Computed properties of Zr3MoSe6 (R-3)

This crystal was built from Zr3CrSe6 (R-3) by replacing Cr by Mo.

Method
r2SCAN: meta-GGA DFT (VASP), gave the structure
PBEsol: plane-wave DFT (VASP), relaxed for itself
PET-OMat-S: machine-learned potential, relaxed for itself
N12: plane-wave DFT (VASP), relaxed for itself

Computing times, on virtual CPUs of a shared Intel Xeon server
Method | k-points | One run
r2SCAN (VASP) | 6×6×6 | not given
PBEsol (VASP) | 6×6×6 | not given
N12 (VASP) | 6×6×6 | not given
HSE06 (VASP) | 4×4×4 | not given
PET-OMat-S | n/a | under 1 s on 1 CPU
PBEsol+DMFT (w2dynamics) | 6×6×6 | 10 min on 8 CPUs
One run is the wall time to compute the 10-atom cell from scratch, at fixed geometry with those k-points, plus any analysis of its bands, orbitals and charges, which differs between methods. DMFT's k-points and times are for primitive cells, which can have fewer atoms, and one run covers its bands and all the iterations of its loop.

r2SCAN tends to overstate a metal's moments. N12 is a nonseparable gradient functional of the Minnesota family, fitted to molecules and solids. The density of states is a broadened average over interpolated bands, and can be 20% or more from the value at the Fermi level itself. The spins were started parallel, and another order may lie lower.

Structure
The crystal is trigonal (R-3). Its primitive cell in fractional coordinates:
a, b, c = 7.234, 7.234, 7.234 Å; α, β, γ = 53.42°, 53.42°, 53.42°
Mo 0 0 0
Se 0.587 0.9202 0.2582
Se 0.413 0.0798 0.7418
Se 0.9202 0.2582 0.587
Se 0.0798 0.7418 0.413
Se 0.2582 0.587 0.9202
Se 0.7418 0.413 0.0798
Zr 0.5 0.5 0.5
Zr 0.8339 0.8339 0.8339
Zr 0.1661 0.1661 0.1661

Stability
At 0 K, PET-OMat-S finds no imaginary vibration in a supercell of 80 atoms.

Properties
Formation energy (eV/atom): r2SCAN gives −1.315, PBEsol gives −1.152, PET-OMat-S gives −1.133, N12 gives −1.059
Spin moment per atom (μB): r2SCAN gives 0.17, PBEsol gives 0.10, N12 gives 0.10
Volume per atom (Å³): r2SCAN gives 22.65, PBEsol gives 21.28, PET-OMat-S gives 22.52, N12 gives 20.93
Bulk modulus (GPa): PET-OMat-S gives 72
Density of states at E_F (states/eV per atom): r2SCAN gives 0.44, PBEsol gives 0.50, N12 gives 0.52

It has no band gap in r2SCAN, and the states at the Fermi level are mainly Zr d and Mo d. Dynamical mean-field theory (PBEsol+DMFT in w2dynamics; U = 3.2 eV and J = 0.53 eV on Mo d; a static U of 3 eV on Se p) describes the paramagnet at 600 K. Such results depend on U and J, and some true Mott insulators stay metals. The paramagnet is a bad metal, in which d electrons of Mo scatter too strongly to form quasiparticles, so it has no mass enhancement. It has unscreened d moments of up to 1.5 μB.